Relaxed structures: SrPbTi2O6

In SrPbTi2O6, every Ti atom was replaced by Zr or Hf. Each began in the structure of SrPbTi2O6, and the atoms and the lattice relaxed within its symmetry.

SrPbTi2O6 (P4/mmm), unstable to distortion according to a learned potential, relaxed in SCAN (VASP):
{"group": "P4/mmm", "cell": {"a": 3.919, "c": 7.846}, "sites": [["O", "1c", 0.5, 0.5, 0], ["O", "1d", 0.5, 0.5, 0.5], ["O", "4i", 0, 0.5, 0.2449], ["Pb", "1b", 0, 0, 0.5], ["Sr", "1a", 0, 0, 0], ["Ti", "2h", 0.5, 0.5, 0.2482]]}

SrPbTi2O6 (P4/mmm), unstable to distortion according to a learned potential, relaxed in optB88-vdW (SIESTA):
{"group": "P4/mmm", "cell": {"a": 3.947, "c": 7.905}, "sites": [["O", "1c", 0.5, 0.5, 0], ["O", "1d", 0.5, 0.5, 0.5], ["O", "4i", 0, 0.5, 0.244], ["Pb", "1b", 0, 0, 0.5], ["Sr", "1a", 0, 0, 0], ["Ti", "2h", 0.5, 0.5, 0.2478]]}

SrPbZr2O6 (P4/mmm), unstable to distortion according to a learned potential, relaxed in SCAN (VASP):
{"group": "P4/mmm", "cell": {"a": 4.147, "c": 8.3}, "sites": [["O", "1c", 0.5, 0.5, 0], ["O", "1d", 0.5, 0.5, 0.5], ["O", "4i", 0, 0.5, 0.244], ["Pb", "1b", 0, 0, 0.5], ["Sr", "1a", 0, 0, 0], ["Zr", "2h", 0.5, 0.5, 0.2491]]}

SrPbZr2O6 (P4/mmm), unstable to distortion according to a learned potential, relaxed in optB88-vdW (SIESTA):
{"group": "P4/mmm", "cell": {"a": 4.175, "c": 8.356}, "sites": [["O", "1c", 0.5, 0.5, 0], ["O", "1d", 0.5, 0.5, 0.5], ["O", "4i", 0, 0.5, 0.243], ["Pb", "1b", 0, 0, 0.5], ["Sr", "1a", 0, 0, 0], ["Zr", "2h", 0.5, 0.5, 0.2486]]}

SrPbHf2O6 (P4/mmm), unstable to distortion according to a learned potential, relaxed in r2SCAN (our DFT code):
{"group": "P4/mmm", "cell": {"a": 4.124, "c": 8.252}, "sites": [["Hf", "2h", 0.5, 0.5, 0.249], ["O", "1c", 0.5, 0.5, 0], ["O", "1d", 0.5, 0.5, 0.5], ["O", "4i", 0, 0.5, 0.2447], ["Pb", "1b", 0, 0, 0.5], ["Sr", "1a", 0, 0, 0]]}

SrPbHf2O6 (P4/mmm), unstable to distortion according to a learned potential, relaxed in SCAN (VASP):
{"group": "P4/mmm", "cell": {"a": 4.098, "c": 8.2}, "sites": [["Hf", "2h", 0.5, 0.5, 0.2489], ["O", "1c", 0.5, 0.5, 0], ["O", "1d", 0.5, 0.5, 0.5], ["O", "4i", 0, 0.5, 0.2443], ["Pb", "1b", 0, 0, 0.5], ["Sr", "1a", 0, 0, 0]]}

SrPbHf2O6 (P4/mmm), unstable to distortion according to a learned potential, relaxed in optB88-vdW (SIESTA):
{"group": "P4/mmm", "cell": {"a": 4.142, "c": 8.29}, "sites": [["Hf", "2h", 0.5, 0.5, 0.2487], ["O", "1c", 0.5, 0.5, 0], ["O", "1d", 0.5, 0.5, 0.5], ["O", "4i", 0, 0.5, 0.2436], ["Pb", "1b", 0, 0, 0.5], ["Sr", "1a", 0, 0, 0]]}

SrPbHf2O6 (P4/mmm), held on the lattice of SrPbTi2O6, relaxed in SCAN (VASP):
{"group": "P4/mmm", "cell": {"a": 3.919, "c": 7.846}, "sites": [["Hf", "2h", 0.5, 0.5, 0.2493], ["O", "1c", 0.5, 0.5, 0], ["O", "1d", 0.5, 0.5, 0.5], ["O", "4i", 0, 0.5, 0.2426], ["Pb", "1b", 0, 0, 0.5], ["Sr", "1a", 0, 0, 0]]}

SrPbHf2O6 (P4/mmm), held on the lattice of SrPbTi2O6, relaxed in optB88-vdW (SIESTA):
{"group": "P4/mmm", "cell": {"a": 3.947, "c": 7.905}, "sites": [["Hf", "2h", 0.5, 0.5, 0.2491], ["O", "1c", 0.5, 0.5, 0], ["O", "1d", 0.5, 0.5, 0.5], ["O", "4i", 0, 0.5, 0.2415], ["Pb", "1b", 0, 0, 0.5], ["Sr", "1a", 0, 0, 0]]}
